Relaxed structures: Ca2YO3

In Ca2YO3, a fraction x of the Ca atoms was replaced by Sr. Every composition used one cell of 12 atoms with 4 of these sites, and the atoms and the lattice relaxed.

Ca2YO3 (C2/m), relaxed in r2SCAN:
{"group": "C2/m", "cell": {"a": 5.844, "b": 3.372, "c": 8.358, "beta": 90.0}, "sites": [["Ca", "4i", 0.1667, 0.5, 0.6645], ["O", "2c", 0, 0, 0.5], ["O", "4i", 0.1666, 0.5, 0.1654], ["Y", "2a", 0, 0, 0]]}

Ca2YO3 (C2/m), relaxed in PBEsol:
{"group": "C2/m", "cell": {"a": 5.805, "b": 3.35, "c": 8.297, "beta": 90.01}, "sites": [["Ca", "4i", 0.1667, 0.5, 0.6646], ["O", "2c", 0, 0, 0.5], ["O", "4i", 0.1666, 0.5, 0.1647], ["Y", "2a", 0, 0, 0]]}

Ca2YO3 (C2/m), relaxed in HISS:
{"group": "C2/m", "cell": {"a": 5.82, "b": 3.358, "c": 8.353, "beta": 90.0}, "sites": [["Ca", "4i", 0.1667, 0.5, 0.3352], ["O", "2c", 0, 0, 0.5], ["O", "4i", 0.1667, 0.5, 0.8338], ["Y", "2a", 0, 0, 0]]}

Ca2YO3 (C2/m), relaxed in HSE06:
{"group": "C2/m", "cell": {"a": 5.834, "b": 3.366, "c": 8.366, "beta": 90.0}, "sites": [["Ca", "4i", 0.1667, 0.5, 0.3351], ["O", "2c", 0, 0, 0.5], ["O", "4i", 0.1667, 0.5, 0.8342], ["Y", "2a", 0, 0, 0]]}

SrCa3Y2O6 (Cm), relaxed in PBEsol:
{"group": "Cm", "cell": {"a": 17.797, "b": 3.388, "c": 5.88, "beta": 109.28}, "sites": [["Ca", "2a", 0.1679, 0.5, 0.0004], ["Ca", "2a", 0.3335, 0.5, 0.4982], ["Ca", "2a", 0.3336, 0, 0.0023], ["O", "2a", 0.076, 0.5, 0.2313], ["O", "2a", 0.0788, 0, 0.7565], ["O", "2a", 0.2525, 0, 0.2441], ["O", "2a", 0.256, 0.5, 0.7645], ["O", "2a", 0.4183, 0, 0.7496], ["O", "2a", 0.4189, 0.5, 0.2544], ["Sr", "2a", 0.1671, 0, 0.5012], ["Y", "2a", 0.4982, 0.5, 0.9977], ["Y", "2a", 0.4993, 0, 0.4998]]}

SrCa3Y2O6 (Cm), relaxed in HISS:
{"group": "Cm", "cell": {"a": 17.888, "b": 3.397, "c": 5.899, "beta": 109.2}, "sites": [["Ca", "2a", 0.1679, 0.5, 0.0003], ["Ca", "2a", 0.3334, 0, 0.0022], ["Ca", "2a", 0.3335, 0.5, 0.4981], ["O", "2a", 0.0764, 0.5, 0.2289], ["O", "2a", 0.0796, 0, 0.7603], ["O", "2a", 0.2525, 0, 0.2451], ["O", "2a", 0.2559, 0.5, 0.7637], ["O", "2a", 0.4177, 0.5, 0.252], ["O", "2a", 0.4184, 0, 0.7505], ["Sr", "2a", 0.1664, 0, 0.501], ["Y", "2a", 0.4984, 0.5, 0.9993], ["Y", "2a", 0.4998, 0, 0.4986]]}

SrCa3Y2O6 (Cm), relaxed in HSE06:
{"group": "Cm", "cell": {"a": 17.924, "b": 3.405, "c": 5.912, "beta": 109.22}, "sites": [["Ca", "2a", 0.1678, 0.5, 0.0001], ["Ca", "2a", 0.3335, 0, 0.0023], ["Ca", "2a", 0.3336, 0.5, 0.4983], ["O", "2a", 0.0763, 0.5, 0.2297], ["O", "2a", 0.0794, 0, 0.7592], ["O", "2a", 0.2525, 0, 0.2449], ["O", "2a", 0.2559, 0.5, 0.7638], ["O", "2a", 0.4181, 0.5, 0.2526], ["O", "2a", 0.4184, 0, 0.7503], ["Sr", "2a", 0.1665, 0, 0.501], ["Y", "2a", 0.4984, 0.5, 0.9988], ["Y", "2a", 0.4996, 0, 0.499]]}

SrCaYO3 (C2/m), relaxed in PBEsol:
{"group": "C2/m", "cell": {"a": 18.02, "b": 3.429, "c": 5.952, "beta": 109.27}, "sites": [["Ca", "4i", 0.0833, 0.5, 0.2491], ["O", "2a", 0, 0, 0], ["O", "2d", 0, 0.5, 0.5], ["O", "4i", 0.1715, 0, 0.4926], ["O", "4i", 0.1749, 0.5, 0.0212], ["Sr", "4i", 0.0847, 0, 0.7522], ["Y", "4i", 0.2493, 0.5, 0.7476]]}

SrCaYO3 (C2/m), relaxed in HISS:
{"group": "C2/m", "cell": {"a": 18.098, "b": 3.44, "c": 5.969, "beta": 109.22}, "sites": [["Ca", "4i", 0.0833, 0.5, 0.2491], ["O", "2a", 0, 0, 0], ["O", "2d", 0, 0.5, 0.5], ["O", "4i", 0.1714, 0, 0.4915], ["O", "4i", 0.1742, 0.5, 0.0216], ["Sr", "4i", 0.0848, 0, 0.7521], ["Y", "4i", 0.2493, 0.5, 0.7491]]}

SrCaYO3 (C2/m), relaxed in HSE06:
{"group": "C2/m", "cell": {"a": 18.138, "b": 3.448, "c": 5.983, "beta": 109.23}, "sites": [["Ca", "4i", 0.0834, 0.5, 0.2493], ["O", "2a", 0, 0, 0], ["O", "2d", 0, 0.5, 0.5], ["O", "4i", 0.1714, 0, 0.4918], ["O", "4i", 0.1744, 0.5, 0.0214], ["Sr", "4i", 0.0848, 0, 0.7522], ["Y", "4i", 0.2494, 0.5, 0.7487]]}

Sr3CaY2O6 (Cm), relaxed in PBEsol:
{"group": "Cm", "cell": {"a": 18.244, "b": 3.46, "c": 6.005, "beta": 109.18}, "sites": [["Ca", "2a", 0.3338, 0, 0.0016], ["O", "2a", 0.0712, 0, 0.7362], ["O", "2a", 0.0724, 0.5, 0.2404], ["O", "2a", 0.253, 0, 0.2432], ["O", "2a", 0.2566, 0.5, 0.766], ["O", "2a", 0.423, 0.5, 0.247], ["O", "2a", 0.4251, 0, 0.7685], ["Sr", "2a", 0.1656, 0.5, 0.9971], ["Sr", "2a", 0.1661, 0, 0.501], ["Sr", "2a", 0.3352, 0.5, 0.501], ["Y", "2a", 0.499, 0, 0.4977], ["Y", "2a", 0.4991, 0.5, 0.0004]]}

Sr3CaY2O6 (Cm), relaxed in HISS:
{"group": "Cm", "cell": {"a": 18.312, "b": 3.473, "c": 6.029, "beta": 109.18}, "sites": [["Ca", "2a", 0.3336, 0, 0.0015], ["O", "2a", 0.071, 0, 0.7375], ["O", "2a", 0.0719, 0.5, 0.2383], ["O", "2a", 0.2533, 0, 0.2435], ["O", "2a", 0.257, 0.5, 0.7663], ["O", "2a", 0.423, 0.5, 0.2463], ["O", "2a", 0.4253, 0, 0.7696], ["Sr", "2a", 0.1655, 0.5, 0.9967], ["Sr", "2a", 0.1657, 0, 0.5008], ["Sr", "2a", 0.3351, 0.5, 0.5006], ["Y", "2a", 0.4992, 0.5, 0.0006], ["Y", "2a", 0.4994, 0, 0.4982]]}

Sr3CaY2O6 (Cm), relaxed in HSE06:
{"group": "Cm", "cell": {"a": 18.356, "b": 3.481, "c": 6.042, "beta": 109.18}, "sites": [["Ca", "2a", 0.3337, 0, 0.0016], ["O", "2a", 0.0712, 0, 0.7373], ["O", "2a", 0.0721, 0.5, 0.2388], ["O", "2a", 0.2532, 0, 0.2435], ["O", "2a", 0.2569, 0.5, 0.7661], ["O", "2a", 0.423, 0.5, 0.2463], ["O", "2a", 0.4252, 0, 0.7694], ["Sr", "2a", 0.1655, 0.5, 0.9967], ["Sr", "2a", 0.1656, 0, 0.5007], ["Sr", "2a", 0.3352, 0.5, 0.5007], ["Y", "2a", 0.4991, 0.5, 0.0006], ["Y", "2a", 0.4994, 0, 0.4981]]}

Sr2YO3 (C2/m), relaxed in r2SCAN:
{"group": "C2/m", "cell": {"a": 6.106, "b": 3.525, "c": 8.792, "beta": 90.0}, "sites": [["O", "2c", 0, 0, 0.5], ["O", "4i", 0.1666, 0.5, 0.143], ["Sr", "4i", 0.1667, 0.5, 0.6701], ["Y", "2a", 0, 0, 0]]}

Sr2YO3 (C2/m), relaxed in PBEsol:
{"group": "C2/m", "cell": {"a": 6.057, "b": 3.496, "c": 8.727, "beta": 90.0}, "sites": [["O", "2c", 0, 0, 0.5], ["O", "4i", 0.1666, 0.5, 0.1431], ["Sr", "4i", 0.1667, 0.5, 0.67], ["Y", "2a", 0, 0, 0]]}

Sr2YO3 (C2/m), relaxed in HISS:
{"group": "C2/m", "cell": {"a": 6.08, "b": 3.509, "c": 8.754, "beta": 90.0}, "sites": [["O", "2c", 0, 0, 0.5], ["O", "4i", 0.1666, 0.5, 0.1424], ["Sr", "4i", 0.1667, 0.5, 0.67], ["Y", "2a", 0, 0, 0]]}

Sr2YO3 (C2/m), relaxed in HSE06:
{"group": "C2/m", "cell": {"a": 6.094, "b": 3.517, "c": 8.776, "beta": 90.0}, "sites": [["O", "2c", 0, 0, 0.5], ["O", "4i", 0.1666, 0.5, 0.1427], ["Sr", "4i", 0.1667, 0.5, 0.6702], ["Y", "2a", 0, 0, 0]]}
